Relaxed structures: In4Al2PSb5

In In4Al2PSb5, every P atom was replaced by N or As. Each began in the structure of In4Al2PSb5, and the atoms and the lattice relaxed within its symmetry.

In4Al2NSb5 (P3m1), unstable to distortion according to a learned potential, relaxed in r2SCAN (VASP):
{"group": "P3m1", "cell": {"a": 4.382, "c": 21.647}, "sites": [["Al", "1c", "2/3", "1/3", 0.6785], ["Al", "1c", "2/3", "1/3", 0.9701], ["In", "1b", "1/3", "2/3", 0.1437], ["In", "1b", "1/3", "2/3", 0.5072], ["In", "1b", "1/3", "2/3", 0.8562], ["In", "1c", "2/3", "1/3", 0.3257], ["N", "1b", "1/3", "2/3", 0.9554], ["Sb", "1b", "1/3", "2/3", 0.2744], ["Sb", "1b", "1/3", "2/3", 0.6378], ["Sb", "1c", "2/3", "1/3", 0.0935], ["Sb", "1c", "2/3", "1/3", 0.4558], ["Sb", "1c", "2/3", "1/3", 0.8017]]}

In4Al2NSb5 (P3m1), unstable to distortion according to a learned potential, relaxed in PBEsol (VASP):
{"group": "P3m1", "cell": {"a": 4.353, "c": 21.585}, "sites": [["Al", "1c", "2/3", "1/3", 0.6788], ["Al", "1c", "2/3", "1/3", 0.9687], ["In", "1b", "1/3", "2/3", 0.1437], ["In", "1b", "1/3", "2/3", 0.5075], ["In", "1b", "1/3", "2/3", 0.8571], ["In", "1c", "2/3", "1/3", 0.3259], ["N", "1b", "1/3", "2/3", 0.956], ["Sb", "1b", "1/3", "2/3", 0.274], ["Sb", "1b", "1/3", "2/3", 0.6377], ["Sb", "1c", "2/3", "1/3", 0.0929], ["Sb", "1c", "2/3", "1/3", 0.4557], ["Sb", "1c", "2/3", "1/3", 0.802]]}

In4Al2AsSb5 (P3m1), relaxed in PBEsol (VASP):
{"group": "P3m1", "cell": {"a": 4.458, "c": 22.071}, "sites": [["Al", "1c", "2/3", "1/3", 0.6688], ["Al", "1c", "2/3", "1/3", 0.9854], ["As", "1b", "1/3", "2/3", 0.9577], ["In", "1b", "1/3", "2/3", 0.154], ["In", "1b", "1/3", "2/3", 0.5031], ["In", "1b", "1/3", "2/3", 0.8375], ["In", "1c", "2/3", "1/3", 0.3285], ["Sb", "1b", "1/3", "2/3", 0.2815], ["Sb", "1b", "1/3", "2/3", 0.631], ["Sb", "1c", "2/3", "1/3", 0.1069], ["Sb", "1c", "2/3", "1/3", 0.4559], ["Sb", "1c", "2/3", "1/3", 0.7899]]}
